Relaxed structures: Sn6SiO8

The amount of Se in Sn6SiO8 was varied, by putting it in place of one Sn atom in cells of 30 and 15 atoms. In each cell the atoms and the lattice relaxed.

Sn6SiO8 (F-43m), relaxed in BEEF-vdW (VASP):
{"group": "F-43m", "cell": {"a": 10.566}, "sites": [["O", "16e", 0.1044, 0.1044, 0.1044], ["O", "16e", 0.159, 0.159, 0.841], ["Si", "4d", 0.25, 0.25, 0.75], ["Sn", "24f", 0, 0, 0.2404]]}

Se substituting for Sn in Sn6SiO8 (F-43m), 8.33% Se, relaxed in HSE06 (our DFT code) (doubtful: the cell's symmetry or starting geometry may have kept it from a lower structure):
{"group": "Pmm2", "cell": {"a": 7.31, "b": 7.946, "c": 9.521}, "sites": [["O", "2e", 0.1819, 0, 0.1342], ["O", "2e", 0.3125, 0, 0.8461], ["O", "2f", 0.1853, 0.5, 0.3322], ["O", "2f", 0.2985, 0.5, 0.6142], ["O", "2g", 0, 0.1905, 0.8883], ["O", "2g", 0, 0.3353, 0.1316], ["O", "2h", 0.5, 0.1761, 0.656], ["O", "2h", 0.5, 0.3077, 0.3864], ["Se", "1a", 0, 0, 0.2612], ["Si", "1b", 0, 0.5, 0.2349], ["Si", "1c", 0.5, 0, 0.7494], ["Sn", "1a", 0, 0, 0.7397], ["Sn", "1d", 0.5, 0.5, 0.2377], ["Sn", "1d", 0.5, 0.5, 0.7649], ["Sn", "4i", 0.2325, 0.2283, 0.0081], ["Sn", "4i", 0.2607, 0.2749, 0.5004]]}

Se substituting for Sn in Sn6SiO8 (F-43m), 8.33% Se, relaxed in PBEsol (our DFT code) (doubtful: the cell's symmetry or starting geometry may have kept it from a lower structure):
{"group": "Pmm2", "cell": {"a": 7.241, "b": 7.957, "c": 9.276}, "sites": [["O", "2e", 0.1861, 0, 0.139], ["O", "2e", 0.3096, 0, 0.8473], ["O", "2f", 0.1884, 0.5, 0.3347], ["O", "2f", 0.295, 0.5, 0.6208], ["O", "2g", 0, 0.1941, 0.8811], ["O", "2g", 0, 0.3328, 0.1322], ["O", "2h", 0.5, 0.1779, 0.6552], ["O", "2h", 0.5, 0.3043, 0.381], ["Se", "1a", 0, 0, 0.271], ["Si", "1b", 0, 0.5, 0.235], ["Si", "1c", 0.5, 0, 0.7482], ["Sn", "1a", 0, 0, 0.7292], ["Sn", "1d", 0.5, 0.5, 0.2297], ["Sn", "1d", 0.5, 0.5, 0.7763], ["Sn", "4i", 0.2361, 0.2275, 0.0063], ["Sn", "4i", 0.2571, 0.2754, 0.5007]]}

Se substituting for Sn in Sn6SiO8 (F-43m), 8.33% Se, relaxed in r2SCAN (our DFT code) (doubtful: the cell's symmetry or starting geometry may have kept it from a lower structure):
{"group": "Pmm2", "cell": {"a": 7.306, "b": 7.947, "c": 9.427}, "sites": [["O", "2e", 0.1832, 0, 0.1352], ["O", "2e", 0.3119, 0, 0.8467], ["O", "2f", 0.1859, 0.5, 0.3333], ["O", "2f", 0.2985, 0.5, 0.6158], ["O", "2g", 0, 0.1908, 0.8861], ["O", "2g", 0, 0.3346, 0.1319], ["O", "2h", 0.5, 0.1767, 0.656], ["O", "2h", 0.5, 0.3073, 0.3849], ["Se", "1a", 0, 0, 0.2651], ["Si", "1b", 0, 0.5, 0.2352], ["Si", "1c", 0.5, 0, 0.7494], ["Sn", "1a", 0, 0, 0.7355], ["Sn", "1d", 0.5, 0.5, 0.2345], ["Sn", "1d", 0.5, 0.5, 0.769], ["Sn", "4i", 0.2332, 0.2281, 0.0075], ["Sn", "4i", 0.26, 0.2749, 0.5003]]}

Se substituting for Sn in Sn6SiO8 (F-43m), 8.33% Se, relaxed in BEEF-vdW (VASP) (doubtful: the cell's symmetry or starting geometry may have kept it from a lower structure):
{"group": "Pmm2", "cell": {"a": 7.436, "b": 8.031, "c": 9.807}, "sites": [["O", "2e", 0.1853, 0, 0.136], ["O", "2e", 0.3145, 0, 0.8456], ["O", "2f", 0.1835, 0.5, 0.3308], ["O", "2f", 0.2949, 0.5, 0.6115], ["O", "2g", 0, 0.1943, 0.8895], ["O", "2g", 0, 0.3362, 0.1333], ["O", "2h", 0.5, 0.175, 0.6571], ["O", "2h", 0.5, 0.3033, 0.3856], ["Se", "1a", 0, 0, 0.2603], ["Si", "1b", 0, 0.5, 0.2351], ["Si", "1c", 0.5, 0, 0.7501], ["Sn", "1a", 0, 0, 0.7445], ["Sn", "1d", 0.5, 0.5, 0.2409], ["Sn", "1d", 0.5, 0.5, 0.758], ["Sn", "4i", 0.2327, 0.231, 0.0093], ["Sn", "4i", 0.2598, 0.272, 0.4988]]}

Se substituting for Sn in Sn6SiO8 (F-43m), 16.7% Se, relaxed in HSE06 (our DFT code) (doubtful: the cell's symmetry or starting geometry may have kept it from a lower structure):
{"group": "Imm2", "cell": {"a": 7.232, "b": 8.423, "c": 9.003}, "sites": [["O", "4c", 0.1838, 0, 0.8604], ["O", "4c", 0.1885, 0.5, 0.6629], ["O", "4d", 0, 0.1818, 0.1169], ["O", "4d", 0, 0.3398, 0.8691], ["Se", "2a", 0, 0, 0.7272], ["Si", "2b", 0, 0.5, 0.765], ["Sn", "2a", 0, 0, 0.2725], ["Sn", "8e", 0.2356, 0.2206, 0.9917]]}

Se substituting for Sn in Sn6SiO8 (F-43m), 16.7% Se, relaxed in PBEsol (our DFT code) (doubtful: the cell's symmetry or starting geometry may have kept it from a lower structure):
{"group": "Imm2", "cell": {"a": 7.145, "b": 8.376, "c": 8.806}, "sites": [["O", "4c", 0.188, 0, 0.8559], ["O", "4c", 0.1915, 0.5, 0.6594], ["O", "4d", 0, 0.187, 0.1241], ["O", "4d", 0, 0.3367, 0.8674], ["Se", "2a", 0, 0, 0.7174], ["Si", "2b", 0, 0.5, 0.7644], ["Sn", "2a", 0, 0, 0.2812], ["Sn", "8e", 0.2405, 0.2212, 0.9934]]}

Se substituting for Sn in Sn6SiO8 (F-43m), 16.7% Se, relaxed in r2SCAN (our DFT code) (doubtful: the cell's symmetry or starting geometry may have kept it from a lower structure):
{"group": "Imm2", "cell": {"a": 7.228, "b": 8.396, "c": 8.919}, "sites": [["O", "4c", 0.185, 0, 0.8599], ["O", "4c", 0.1891, 0.5, 0.6612], ["O", "4d", 0, 0.1828, 0.1191], ["O", "4d", 0, 0.3387, 0.868], ["Se", "2a", 0, 0, 0.7236], ["Si", "2b", 0, 0.5, 0.7641], ["Sn", "2a", 0, 0, 0.2765], ["Sn", "8e", 0.2365, 0.221, 0.9924]]}

Se substituting for Sn in Sn6SiO8 (F-43m), 16.7% Se, relaxed in BEEF-vdW (VASP) (doubtful: the cell's symmetry or starting geometry may have kept it from a lower structure):
{"group": "Imm2", "cell": {"a": 7.359, "b": 8.593, "c": 9.206}, "sites": [["O", "4c", 0.1868, 0.5, 0.6647], ["O", "4c", 0.1869, 0, 0.8588], ["O", "4d", 0, 0.184, 0.1177], ["O", "4d", 0, 0.3416, 0.8688], ["Se", "2a", 0, 0, 0.7275], ["Si", "2b", 0, 0.5, 0.7656], ["Sn", "2a", 0, 0, 0.27], ["Sn", "8e", 0.2357, 0.2217, 0.9917]]}
